Relaxed structures: SiSe2

In SiSe2, every Si atom was replaced by Ge or Sn. Each began in the structure of SiSe2, and the atoms and the lattice relaxed within its symmetry.

GeSe2 (Ibam), relaxed in r2SCAN+D3(BJ) (VASP):
{"group": "Ibam", "cell": {"a": 6.21, "b": 9.172, "c": 6.132}, "sites": [["Ge", "4a", 0, 0, 0.25], ["Se", "8j", 0.2175, 0.131, 0]]}

GeSe2 (Ibam), relaxed in PBE+D3 (VASP):
{"group": "Ibam", "cell": {"a": 6.066, "b": 9.514, "c": 6.182}, "sites": [["Ge", "4a", 0, 0, 0.25], ["Se", "8j", 0.2249, 0.1297, 0]]}

GeSe2 (Ibam), relaxed in r2SCAN+rVV10 (VASP):
{"group": "Ibam", "cell": {"a": 6.249, "b": 9.098, "c": 6.143}, "sites": [["Ge", "4a", 0, 0, 0.25], ["Se", "8j", 0.217, 0.1319, 0]]}

SnSe2 (Ibam), unstable to distortion according to a learned potential, relaxed in r2SCAN+D3(BJ) (VASP):
{"group": "Ibam", "cell": {"a": 6.358, "b": 9.315, "c": 6.651}, "sites": [["Se", "8j", 0.2291, 0.137, 0], ["Sn", "4a", 0, 0, 0.25]]}

SnSe2 (Ibam), unstable to distortion according to a learned potential, relaxed in PBE+D3 (VASP):
{"group": "Ibam", "cell": {"a": 6.154, "b": 9.699, "c": 6.671}, "sites": [["Se", "8j", 0.2376, 0.1352, 0], ["Sn", "4a", 0, 0, 0.25]]}

SnSe2 (Ibam), unstable to distortion according to a learned potential, relaxed in r2SCAN+rVV10 (VASP):
{"group": "Ibam", "cell": {"a": 6.393, "b": 9.195, "c": 6.647}, "sites": [["Se", "8j", 0.229, 0.1382, 0], ["Sn", "4a", 0, 0, 0.25]]}

GeSe2 (Ibam), held on the lattice of SiSe2, relaxed in r2SCAN+D3(BJ) (VASP):
{"group": "Ibam", "cell": {"a": 5.947, "b": 9.678, "c": 5.84}, "sites": [["Ge", "4a", 0, 0, 0.25], ["Se", "8j", 0.2269, 0.1308, 0]]}

GeSe2 (Ibam), held on the lattice of SiSe2, relaxed in PBE+D3 (VASP):
{"group": "Ibam", "cell": {"a": 5.821, "b": 10.055, "c": 5.87}, "sites": [["Ge", "4a", 0, 0, 0.25], ["Se", "8j", 0.2335, 0.1302, 0]]}

GeSe2 (Ibam), held on the lattice of SiSe2, relaxed in r2SCAN+rVV10 (VASP):
{"group": "Ibam", "cell": {"a": 5.986, "b": 9.57, "c": 5.849}, "sites": [["Ge", "4a", 0, 0, 0.25], ["Se", "8j", 0.2269, 0.1319, 0]]}
